Relaxed structures: ScIn2GaO6

Biaxial strain was applied to ScIn2GaO6 in the (0001) plane. Positive strain is tensile. The atoms and the rest of the lattice relaxed, so that the only stress is the imposed one.

ScIn2GaO6 (R3), -0.75% biaxial strain in the (0001) plane, relaxed in PBEsol (VASP):
{"group": "R3", "cell": {"a": 5.307, "c": 14.28}, "sites": [["Ga", "3a", 0, 0, 0.647], ["In", "3a", 0, 0, 0.1425], ["In", "3a", 0, 0, 0.3559], ["O", "9b", 0.0027, 0.7185, 0.7478], ["O", "9b", 0.0086, 0.3599, 0.9177], ["Sc", "3a", 0, 0, 0.8581]]}

ScIn2GaO6 (R3), +0.75% biaxial strain in the (0001) plane, relaxed in PBEsol (VASP):
{"group": "R3", "cell": {"a": 5.387, "c": 14.069}, "sites": [["Ga", "3a", 0, 0, 0.6457], ["In", "3a", 0, 0, 0.1413], ["In", "3a", 0, 0, 0.3573], ["O", "9b", 0.0027, 0.7189, 0.748], ["O", "9b", 0.0092, 0.3604, 0.9176], ["Sc", "3a", 0, 0, 0.8589]]}

ScIn2GaO6 (R3), +1.5% biaxial strain in the (0001) plane, relaxed in PBEsol (VASP):
{"group": "R3", "cell": {"a": 5.427, "c": 13.967}, "sites": [["Ga", "3a", 0, 0, 0.3549], ["In", "3a", 0, 0, 0.642], ["In", "3a", 0, 0, 0.8592], ["O", "9b", 0.0273, 0.3427, 0.4158], ["O", "9b", 0.0524, 0.6695, 0.9186], ["Sc", "3a", 0, 0, 0.1408]]}

ScIn2GaO6 (R3), +1.5% biaxial strain in the (0001) plane, other dimensions held, relaxed in PBEsol (VASP):
{"group": "R3", "cell": {"a": 5.427, "c": 14.173}, "sites": [["Ga", "3a", 0, 0, 0.3543], ["In", "3a", 0, 0, 0.6431], ["In", "3a", 0, 0, 0.8587], ["O", "9b", 0.0267, 0.3427, 0.4155], ["O", "9b", 0.0518, 0.6691, 0.9185], ["Sc", "3a", 0, 0, 0.1417]]}
